Crystal record: ScFe6Ge4 (R-3m)

The starting structure is a calculated one from the Materials Cloud three-dimensional crystals database, as copied in the data set Massive Atomic Diversity.

How was it computed?
r2SCAN: meta-GGA DFT (our DFT code), gave the structure
PBEsol: plane-wave DFT (our DFT code), relaxed for itself

Computing times, on virtual CPUs of a shared AMD EPYC server
Method | k-points | One run
r2SCAN (our DFT code) | 8×8×8 | 94 s on 2 CPUs
r2SCAN (VASP) | 8×8×8 | not given
PBEsol (our DFT code) | 8×8×8 | 2.4 min on 1 CPU
r2SCAN+rVV10 (our DFT code) | 8×8×8 | 76 s on 2 CPUs
PBEsol+DMFT (w2dynamics) | 8×8×8 | not given
One run is the wall time to compute the 11-atom cell from scratch, at fixed geometry with those k-points, plus any analysis of its bands, orbitals and charges, which differs between methods. DMFT's k-points and times are for primitive cells, which can have fewer atoms, and one run covers its bands and all the iterations of its loop.

r2SCAN tends to overstate a metal's moments. Bulk ScFe6Ge4 was computed with parallel spins. At its relaxed geometry under PBEsol, the lower of two antiparallel starts ends about 35 meV per magnetic atom lower, so the moment, gap and stability given are not the ground state's. That test may not hold for r2SCAN, which finds much larger moments.

What does the calculation predict?
Property | r2SCAN | PBEsol
Formation energy (eV/atom) | −0.226 | −0.320
Spin moment per atom (μB) | 1.43 | 0.90
Volume per atom (Å³) | 13.71 | 12.63
Bulk modulus (GPa) | n/a | 161

It has no band gap in r2SCAN, and the states at the Fermi level are mainly Fe d. Dynamical mean-field theory (PBEsol+DMFT in w2dynamics; U = 6.6 eV and J = 0.82 eV on Fe d) describes the paramagnet at 600 K. Such results depend on U and J. The paramagnet is a metal whose quasiparticles are damped, so its mass enhancement is rough. It has a mass enhancement of 3.7 and unscreened d moments of up to 1.6 μB.

What has been measured?
The measured lattice constant a is 5.071 Å at 295 K (Kassem et al., 2023; one of 2 reports), while r2SCAN gives 5.089 Å. The measured lattice constant c is 20.009 Å (Matar et al., 2015; one of 2 reports), while r2SCAN gives 20.174 Å. The measured volume per atom is 13.55 Å³ (Matar et al., 2015), while r2SCAN gives 13.71 Å³.

What is known of its stability?
At 0 K, PBEsol finds no imaginary vibration at the zone centre.

Where are the atoms?
The crystal is trigonal (R-3m). Its primitive cell in extended XYZ format, in Å:
11
Lattice="2.5446 4.4074 0 -2.5446 4.4074 0 0 -2.9383 6.7246" pbc="T T T"
Sc 0 0 0
Fe 1.244 2.22 2.092
Fe -1.244 3.656 4.633
Fe 0 4.375 2.092
Fe 0 1.502 4.633
Fe -1.244 2.22 2.092
Fe 1.244 3.656 4.633
Ge 0 0 2.631
Ge 0 5.877 4.094
Ge 0 0 6.719
Ge 0 5.877 0.006